Relaxed structures: K2PtH4

Films of K2PtH4 with (100) faces were cut to different thicknesses. Each has the bulk's composition, and bare surfaces. The in-plane lattice was held at the bulk's, and all atoms relaxed.

K2PtH4 (P42/mnm), relaxed in HSE06:
{"group": "P4_2/mnm", "cell": {"a": 5.619, "c": 8.21}, "sites": [["H", "4e", 0, 0, 0.2007], ["H", "4f", 0.2075, 0.2075, 0], ["K", "4d", 0, 0.5, 0.25], ["Pt", "2a", 0, 0, 0]]}

K2PtH4 (P42/mnm), relaxed in PBEsol:
{"group": "P4_2/mnm", "cell": {"a": 5.554, "c": 8.034}, "sites": [["H", "4e", 0, 0, 0.2055], ["H", "4f", 0.2103, 0.2103, 0], ["K", "4d", 0, 0.5, 0.25], ["Pt", "2a", 0, 0, 0]]}

K2PtH4 (P42/mnm), relaxed in r2SCAN:
{"group": "P4_2/mnm", "cell": {"a": 5.583, "c": 8.107}, "sites": [["H", "4e", 0, 0, 0.2032], ["H", "4f", 0.2088, 0.2088, 0], ["K", "4d", 0, 0.5, 0.25], ["Pt", "2a", 0, 0, 0]]}

The (100) surface of K2PtH4 (P42/mnm), 5.6 Å film, relaxed in HSE06:
14
Lattice="5.6193 0 0 0 8.209 0 0 0 18.1131" pbc="T T F"
H 1.679 4.105 6.632
K 0.004 2.209 7.697
K 0.004 6 7.697
H 2.799 2.456 7.779
Pt 2.804 4.105 7.825
H 2.799 5.753 7.779
H 3.959 4.105 9.018
H 1.15 0 9.095
Pt 5.614 0 10.288
H 5.609 1.649 10.334
H 5.609 6.56 10.334
K 2.814 1.896 10.416
K 2.814 6.313 10.416
H 4.488 0 11.482

The (100) surface of K2PtH4 (P42/mnm), 5.6 Å film, relaxed in PBEsol:
14
Lattice="5.5541 0 0 0 8.0345 0 0 0 18.1131" pbc="T T F"
H 1.686 4.017 6.61
K 5.548 2.162 7.703
K 5.548 5.872 7.703
H 2.765 2.366 7.788
Pt 2.774 4.017 7.841
H 2.765 5.668 7.788
H 1.131 0 9.055
H 3.908 4.017 9.059
Pt 5.551 0 10.272
H 5.542 1.651 10.325
H 5.542 6.383 10.325
K 2.771 1.855 10.41
K 2.771 6.179 10.41
H 4.463 0 11.503

The (100) surface of K2PtH4 (P42/mnm), 5.6 Å film, relaxed in r2SCAN:
14
Lattice="5.5826 0 0 0 8.1076 0 0 0 18.1131" pbc="T T F"
H 1.7 4.054 6.598
K 5.579 2.179 7.688
K 5.579 5.928 7.688
H 2.782 2.406 7.78
Pt 2.787 4.054 7.825
H 2.782 5.702 7.78
H 3.914 4.054 9.044
H 1.123 0 9.069
Pt 5.578 0 10.288
H 5.573 1.648 10.333
H 5.573 6.46 10.333
K 2.787 1.874 10.425
K 2.787 6.233 10.425
H 4.491 0 11.515

The (100) surface of K2PtH4 (P42/mnm), 8.3 Å film, relaxed in HSE06:
21
Lattice="5.6193 0 0 0 8.209 0 0 0 20.8901" pbc="T T F"
H 1.655 4.105 6.603
K 0.044 2.207 7.699
H 2.841 2.454 7.698
Pt 2.846 4.105 7.73
H 2.841 5.756 7.698
K 0.044 6.002 7.699
H 4.062 4.105 8.859
H 1.022 0 9.15
Pt 0 0 10.445
H 0 1.646 10.445
K 2.81 2.058 10.445
K 2.81 6.151 10.445
H 0 6.563 10.445
H 4.597 0 11.74
H 1.557 4.105 12.031
K 5.575 2.207 13.191
H 2.779 2.454 13.192
Pt 2.773 4.105 13.16
H 2.779 5.756 13.192
K 5.575 6.002 13.191
H 3.964 4.105 14.287

The (100) surface of K2PtH4 (P42/mnm), 8.3 Å film, relaxed in PBEsol:
21
Lattice="5.5541 0 0 0 8.0345 0 0 0 20.8901" pbc="T T F"
H 1.668 4.017 6.594
K 0.047 2.159 7.728
H 2.817 2.364 7.719
H 2.817 5.67 7.719
K 0.047 5.875 7.728
Pt 2.824 4.017 7.759
H 4.018 4.017 8.917
H 1.046 0 9.166
Pt 0 0 10.445
H 0 1.65 10.445
K 2.777 2.007 10.445
K 2.777 6.027 10.445
H 0 6.385 10.445
H 4.508 0 11.724
H 1.536 4.017 11.973
Pt 2.73 4.017 13.131
K 5.507 2.159 13.162
H 2.737 2.364 13.171
H 2.737 5.67 13.171
K 5.507 5.875 13.162
H 3.887 4.017 14.297

The (100) surface of K2PtH4 (P42/mnm), 8.3 Å film, relaxed in r2SCAN:
21
Lattice="5.5826 0 0 0 8.1076 0 0 0 20.8901" pbc="T T F"
H 1.68 4.054 6.575
K 0.047 2.176 7.705
H 2.83 2.404 7.703
Pt 2.836 4.054 7.737
H 2.83 5.704 7.703
K 0.047 5.932 7.705
H 4.023 4.054 8.896
H 1.047 0 9.171
Pt 0 0 10.445
H 0 1.646 10.445
K 2.791 2.026 10.445
K 2.791 6.082 10.445
H 0 6.462 10.445
H 4.535 0 11.719
H 1.56 4.054 11.994
K 5.536 2.176 13.185
H 2.752 2.404 13.187
Pt 2.747 4.054 13.153
H 2.752 5.704 13.187
K 5.536 5.932 13.185
H 3.903 4.054 14.316

The (100) surface of K2PtH4 (P42/mnm), 11.1 Å film, relaxed in HSE06:
28
Lattice="5.6193 0 0 0 8.209 0 0 0 23.6672" pbc="T T F"
H 1.644 4.105 6.598
K 0.024 2.203 7.676
H 2.822 2.454 7.701
Pt 2.828 4.105 7.734
H 2.822 5.755 7.701
K 0.024 6.006 7.676
H 4.037 4.105 8.869
H 1.086 0 9.147
Pt 5.595 0 10.368
H 5.596 1.647 10.381
K 2.793 2.051 10.443
K 2.793 6.158 10.443
H 5.596 6.562 10.381
H 4.484 0 11.586
H 1.674 4.105 12.081
K 5.603 2.053 13.224
K 5.603 6.156 13.224
H 2.786 2.457 13.286
Pt 2.785 4.105 13.299
H 2.786 5.752 13.286
H 3.895 4.105 14.52
H 1.228 0 14.798
Pt 0.018 0 15.933
H 0.013 1.651 15.966
K 2.834 1.901 15.992
K 2.834 6.308 15.992
H 0.013 6.558 15.966
H 4.454 0 17.069

The (100) surface of K2PtH4 (P42/mnm), 11.1 Å film, relaxed in PBEsol:
28
Lattice="5.5541 0 0 0 8.0345 0 0 0 23.6672" pbc="T T F"
H 1.647 4.017 6.608
K 0.018 2.156 7.718
H 2.787 2.364 7.741
H 2.787 5.67 7.741
K 0.018 5.879 7.718
Pt 2.796 4.017 7.781
H 3.985 4.017 8.942
H 1.096 0 9.164
Pt 5.532 0 10.382
H 5.531 1.65 10.395
H 5.531 6.384 10.395
K 2.756 2.003 10.463
K 2.756 6.031 10.463
H 4.416 0 11.599
H 1.639 4.017 12.068
K 5.533 2.014 13.204
K 5.533 6.021 13.204
H 2.754 2.367 13.272
Pt 2.754 4.017 13.285
H 2.754 5.667 13.272
H 3.873 4.017 14.503
H 1.208 0 14.725
Pt 0.019 0 15.886
H 0.01 1.653 15.926
K 2.795 1.862 15.949
K 2.795 6.173 15.949
H 0.01 6.382 15.926
H 4.424 0 17.06

The (100) surface of K2PtH4 (P42/mnm), 11.1 Å film, relaxed in r2SCAN:
28
Lattice="5.5826 0 0 0 8.1076 0 0 0 23.6672" pbc="T T F"
H 1.665 4.054 6.581
K 0.022 2.171 7.689
H 2.807 2.404 7.718
H 2.807 5.704 7.718
K 0.022 5.936 7.689
Pt 2.813 4.054 7.752
H 3.995 4.054 8.917
H 1.093 0 9.166
Pt 5.557 0 10.378
H 5.557 1.647 10.389
H 5.557 6.461 10.389
K 2.768 2.022 10.457
K 2.768 6.085 10.457
H 4.439 0 11.589
H 1.648 4.054 12.078
K 5.56 2.032 13.21
K 5.56 6.076 13.21
H 2.765 2.407 13.278
Pt 2.765 4.054 13.289
H 2.765 5.7 13.278
H 3.885 4.054 14.501
H 1.204 0 14.751
Pt 0.021 0 15.915
H 0.016 1.65 15.949
H 0.016 6.458 15.949
K 2.813 1.882 15.978
K 2.813 6.225 15.978
H 4.456 0 17.086

The (100) surface of K2PtH4 (P42/mnm), 13.9 Å film, relaxed in HSE06:
35
Lattice="5.6193 0 0 0 8.209 0 0 0 26.4443" pbc="T T F"
H 1.664 4.105 6.578
K 0.049 2.203 7.661
H 2.845 2.454 7.677
Pt 2.85 4.105 7.71
H 2.845 5.755 7.677
K 0.049 6.006 7.661
H 4.063 4.105 8.843
H 1.098 0 9.134
Pt 5.619 0 10.366
H 0.001 1.647 10.377
K 2.816 2.054 10.419
K 2.816 6.155 10.419
H 0.001 6.562 10.377
H 4.519 0 11.594
H 1.628 4.105 12.072
K 0 2.058 13.222
H 2.81 2.456 13.222
Pt 2.81 4.105 13.222
H 2.81 5.753 13.222
K 0 6.151 13.222
H 3.991 4.105 14.372
H 1.101 0 14.851
K 2.803 2.054 16.026
K 2.803 6.155 16.026
Pt 0.001 0 16.078
H 5.619 1.647 16.067
H 5.619 6.562 16.067
H 4.522 0 17.311
H 1.557 4.105 17.601
Pt 2.769 4.105 18.734
K 5.571 2.203 18.783
H 2.774 2.454 18.767
H 2.774 5.755 18.767
K 5.571 6.006 18.783
H 3.955 4.105 19.866

The (100) surface of K2PtH4 (P42/mnm), 13.9 Å film, relaxed in PBEsol:
35
Lattice="5.5541 0 0 0 8.0345 0 0 0 26.4443" pbc="T T F"
H 1.668 4.017 6.602
K 0.044 2.155 7.722
H 2.813 2.364 7.732
H 2.813 5.67 7.732
K 0.044 5.88 7.722
Pt 2.821 4.017 7.772
H 4.013 4.017 8.932
H 1.108 0 9.172
Pt 0 0 10.399
H 0 1.65 10.412
H 0 6.384 10.412
K 2.78 2.007 10.454
K 2.78 6.028 10.454
H 4.447 0 11.624
H 1.596 4.017 12.067
K 0 2.016 13.222
H 2.777 2.366 13.222
Pt 2.777 4.017 13.222
H 2.777 5.668 13.222
K 0 6.019 13.222
H 3.958 4.017 14.377
H 1.107 0 14.82
Pt 0 0 16.045
H 0 1.65 16.033
K 2.774 2.007 15.99
K 2.774 6.028 15.99
H 0 6.384 16.033
H 4.446 0 17.272
H 1.542 4.017 17.513
K 5.51 2.155 18.722
H 2.741 2.364 18.712
Pt 2.733 4.017 18.672
H 2.741 5.67 18.712
K 5.51 5.88 18.722
H 3.886 4.017 19.842

The (100) surface of K2PtH4 (P42/mnm), 13.9 Å film, relaxed in r2SCAN:
35
Lattice="5.5826 0 0 0 8.1076 0 0 0 26.4443" pbc="T T F"
H 1.685 4.054 6.569
K 0.047 2.172 7.686
H 2.831 2.404 7.702
Pt 2.836 4.054 7.736
H 2.831 5.704 7.702
K 0.047 5.936 7.686
H 4.021 4.054 8.899
H 1.107 0 9.166
Pt 5.581 0 10.388
H 5.582 1.647 10.398
K 2.794 2.026 10.441
K 2.794 6.082 10.441
H 5.582 6.461 10.398
H 4.473 0 11.607
H 1.612 4.054 12.07
K 0 2.033 13.222
H 2.791 2.406 13.222
Pt 2.791 4.054 13.222
H 2.791 5.701 13.222
K 0 6.075 13.222
H 3.97 4.054 14.374
H 1.11 0 14.837
H 0.001 1.647 16.046
K 2.789 2.026 16.003
K 2.789 6.082 16.003
H 0.001 6.461 16.046
Pt 0.001 0 16.057
H 4.475 0 17.279
H 1.562 4.054 17.546
H 2.752 2.404 18.742
Pt 2.746 4.054 18.708
H 2.752 5.704 18.742
K 5.536 2.172 18.758
K 5.536 5.936 18.758
H 3.897 4.054 19.876
